Relaxed structures: TiVO4

Films of TiVO4 with (010) faces were cut to different thicknesses. Each has the bulk's composition, and bare surfaces. Indices refer to the conventional cell of the ordered crystal (P21/m). The in-plane lattice was held at the bulk's, and all atoms relaxed.

The (010) surface of TiVO4 (P21/m), 3.7 Å film, spin-polarized, relaxed in HSE06:
12
Lattice="8.9135 0.0014 0 -0.1465 5.8372 0 0 0 14.8333" pbc="T T F"
O 4.524 3.174 6.227
O 8.557 5.745 6.217
O 2.505 1.047 6.922
V 3.118 2.673 7.214
O 1.885 3.926 7.225
Ti 1.153 5.58 7.213
Ti 7.614 0.259 7.62
O 6.882 1.912 7.609
V 5.649 3.166 7.619
O 6.262 4.791 7.911
O 0.21 0.093 8.616
O 4.243 2.665 8.606

The (010) surface of TiVO4 (P21/m), 3.7 Å film, spin-polarized, relaxed in PBEsol:
12
Lattice="8.9318 -0.0022 0 -0.1491 5.8211 0 0 0 14.8333" pbc="T T F"
O 4.574 3.071 6.173
O 8.568 5.735 6.209
O 2.49 1.105 6.907
V 3.167 2.699 7.209
O 1.928 3.943 7.196
Ti 1.155 5.589 7.201
Ti 7.628 0.23 7.632
O 6.855 1.876 7.637
V 5.616 3.12 7.624
O 6.292 4.714 7.927
O 0.214 0.084 8.624
O 4.209 2.748 8.66

The (010) surface of TiVO4 (P21/m), 3.7 Å film, spin-polarized, relaxed in r2SCAN:
12
Lattice="8.9788 -0.0062 0 -0.1525 5.8232 0 0 0 14.8333" pbc="T T F"
O 4.546 3.067 6.163
O 8.653 5.728 6.202
O 2.523 1.064 6.994
V 3.182 2.681 7.257
O 1.917 3.909 7.278
Ti 1.159 5.566 7.25
Ti 7.668 0.251 7.583
O 6.91 1.908 7.555
V 5.645 3.136 7.576
O 6.303 4.753 7.84
O 0.173 0.089 8.631
O 4.28 2.75 8.67

The (010) surface of TiVO4 (P21/m), 5.5 Å film, spin-polarized, relaxed in PBEsol:
18
Lattice="8.9318 -0.0022 0 -0.1491 5.8211 0 0 0 16.6666" pbc="T T F"
O 2.392 1.361 5.828
O 2.018 4.239 5.868
V 2.76 2.856 6.677
Ti 1.502 5.767 6.688
O 8.782 0.128 6.884
O 4.5 3.02 6.959
Ti 7.704 0.231 8.333
O 6.711 1.755 8.333
O 2.131 2.748 8.333
V 5.596 3.105 8.333
O 6.413 4.651 8.333
O 2.254 5.675 8.333
O 4.5 3.02 9.707
O 8.782 0.128 9.783
V 2.76 2.856 9.989
Ti 1.502 5.767 9.978
O 2.392 1.361 10.838
O 2.018 4.239 10.799

The (010) surface of TiVO4 (P21/m), 5.5 Å film, spin-polarized, relaxed in r2SCAN:
18
Lattice="8.9788 -0.0062 0 -0.1525 5.8232 0 0 0 16.6666" pbc="T T F"
O 2.43 1.319 5.846
O 1.996 4.205 5.875
V 2.795 2.835 6.679
Ti 1.491 5.74 6.681
O 8.819 0.136 6.891
O 4.544 3.034 6.952
Ti 7.733 0.279 8.333
O 6.8 1.845 8.333
O 2.159 2.706 8.333
V 5.629 3.158 8.333
O 6.383 4.743 8.333
O 2.231 5.623 8.333
O 4.544 3.034 9.715
O 8.819 0.136 9.775
V 2.795 2.835 9.988
Ti 1.491 5.74 9.985
O 2.43 1.319 10.82
O 1.996 4.205 10.791

The (010) surface of TiVO4 (P21/m), 7.3 Å film, spin-polarized, relaxed in HSE06:
24
Lattice="8.9135 0.0014 0 -0.1465 5.8372 0 0 0 18.4998" pbc="T T F"
O 4.629 2.951 6.13
O 8.507 0.002 6.334
O 2.242 1.492 6.255
O 2.148 4.305 6.27
V 3.092 2.925 6.685
Ti 1.143 5.808 6.721
O 6.59 1.432 8.012
O 6.487 4.439 8.017
Ti 7.656 0.028 8.068
V 5.494 2.907 8.053
O 3.509 2.915 8.359
O 0.749 5.815 8.45
O 8.018 0.024 10.05
O 5.258 2.924 10.14
V 3.273 2.932 10.446
Ti 1.111 5.811 10.432
O 2.28 1.4 10.483
O 2.177 4.407 10.488
Ti 7.624 0.03 11.779
V 5.675 2.914 11.815
O 0.406 0 12.166
O 6.619 1.533 12.23
O 6.525 4.347 12.245
O 4.138 2.887 12.37

The (010) surface of TiVO4 (P21/m), 7.3 Å film, spin-polarized, relaxed in PBEsol:
24
Lattice="8.9318 -0.0022 0 -0.1491 5.8211 0 0 0 18.4998" pbc="T T F"
O 2.294 1.391 6.31
O 4.786 2.927 6.289
O 2.129 4.237 6.274
O 8.482 0.008 6.357
V 3.113 2.871 6.73
Ti 1.142 5.732 6.721
O 6.557 1.448 8.031
V 5.508 2.878 8.007
Ti 7.692 0.01 8.075
O 6.535 4.343 8.068
O 3.594 2.881 8.423
O 0.731 5.695 8.463
O 8.052 0.124 10.037
O 5.188 2.938 10.077
O 2.247 1.476 10.432
Ti 1.091 5.809 10.425
V 3.274 2.941 10.493
O 2.226 4.371 10.469
Ti 7.641 0.087 11.779
V 5.67 2.948 11.77
O 0.3 5.811 12.143
O 6.654 1.582 12.226
O 3.996 2.892 12.211
O 6.489 4.428 12.189

The (010) surface of TiVO4 (P21/m), 7.3 Å film, spin-polarized, relaxed in r2SCAN:
24
Lattice="8.9788 -0.0062 0 -0.1525 5.8232 0 0 0 18.4998" pbc="T T F"
O 4.704 2.935 6.174
O 8.552 -0.001 6.333
O 2.255 1.479 6.263
O 2.161 4.294 6.256
V 3.124 2.917 6.695
Ti 1.139 5.785 6.715
O 6.602 1.424 8.008
V 5.52 2.888 8.043
O 6.525 4.397 8.026
Ti 7.709 0.019 8.065
O 3.538 2.914 8.387
O 0.748 5.774 8.454
O 8.078 0.043 10.046
O 5.288 2.903 10.113
Ti 1.117 5.798 10.435
O 2.301 1.421 10.474
V 3.306 2.929 10.457
O 2.225 4.393 10.492
Ti 7.687 0.032 11.784
V 5.703 2.9 11.804
O 6.665 1.523 12.244
O 6.571 4.338 12.237
O 0.274 5.818 12.167
O 4.122 2.882 12.326

The (010) surface of TiVO4 (P21/m), 9.2 Å film, spin-polarized, relaxed in HSE06:
30
Lattice="8.9135 0.0014 0 -0.1465 5.8372 0 0 0 20.3331" pbc="T T F"
O 2.048 4.232 6.221
O 2.288 1.36 6.266
O 4.853 3.175 6.438
O 8.397 0.135 6.451
V 3.182 2.883 6.609
Ti 1.119 5.746 6.605
Ti 7.735 0.012 8.211
O 6.494 1.525 8.207
O 6.636 4.418 8.226
V 5.523 2.887 8.259
O 3.611 2.616 8.385
O 0.714 5.541 8.376
Ti 1.222 0.18 10.167
O 8.208 0.307 10.167
O 1.893 1.761 10.167
V 3.203 3.131 10.167
O 5.097 3.191 10.167
O 2.511 4.647 10.167
O 3.611 2.616 11.949
O 0.714 5.541 11.957
Ti 7.735 0.012 12.122
O 6.494 1.525 12.126
V 5.523 2.887 12.074
O 6.636 4.418 12.107
V 3.182 2.883 13.724
Ti 1.119 5.746 13.728
O 8.397 0.135 13.882
O 4.853 3.175 13.895
O 2.288 1.36 14.067
O 2.048 4.232 14.112

The (010) surface of TiVO4 (P21/m), 9.2 Å film, spin-polarized, relaxed in PBEsol:
30
Lattice="8.9318 -0.0022 0 -0.1491 5.8211 0 0 0 20.3331" pbc="T T F"
O 2.311 1.333 6.214
O 2.081 4.203 6.179
O 8.401 0.073 6.422
O 4.885 2.985 6.505
V 3.124 2.843 6.62
Ti 1.1 5.708 6.586
Ti 7.739 0.042 8.213
O 6.581 1.494 8.218
V 5.55 2.913 8.231
O 6.607 4.367 8.263
O 3.557 2.8 8.364
O 0.761 5.587 8.358
Ti 1.233 0.226 10.167
O 8.25 0.267 10.167
O 1.891 1.851 10.167
O 5.069 3.054 10.167
V 3.183 3.174 10.167
O 2.54 4.731 10.167
O 3.557 2.8 11.969
O 0.761 5.587 11.975
Ti 7.739 0.042 12.12
O 6.581 1.494 12.115
V 5.55 2.913 12.102
O 6.607 4.367 12.07
V 3.124 2.843 13.713
Ti 1.1 5.708 13.748
O 4.885 2.985 13.829
O 8.401 0.073 13.911
O 2.311 1.333 14.119
O 2.081 4.203 14.154

The (010) surface of TiVO4 (P21/m), 9.2 Å film, spin-polarized, relaxed in r2SCAN:
30
Lattice="8.9788 -0.0062 0 -0.1525 5.8232 0 0 0 20.3331" pbc="T T F"
O 2.329 1.349 6.235
O 2.067 4.204 6.237
O 8.462 0.114 6.425
O 4.878 3.194 6.485
Ti 1.116 5.724 6.594
V 3.184 2.854 6.651
Ti 7.793 0.021 8.207
O 6.549 1.502 8.202
O 6.689 4.392 8.238
V 5.565 2.887 8.262
O 3.63 2.552 8.406
O 0.725 5.54 8.367
Ti 1.225 0.194 10.167
O 8.273 0.304 10.167
O 1.856 1.81 10.167
V 3.213 3.125 10.167
O 5.119 3.202 10.167
O 2.536 4.667 10.167
O 3.63 2.552 11.927
O 0.725 5.54 11.966
Ti 7.793 0.021 12.126
O 6.549 1.502 12.131
V 5.565 2.887 12.071
O 6.689 4.392 12.095
V 3.184 2.854 13.682
Ti 1.116 5.724 13.739
O 4.878 3.194 13.848
O 8.462 0.114 13.908
O 2.329 1.349 14.098
O 2.067 4.204 14.096
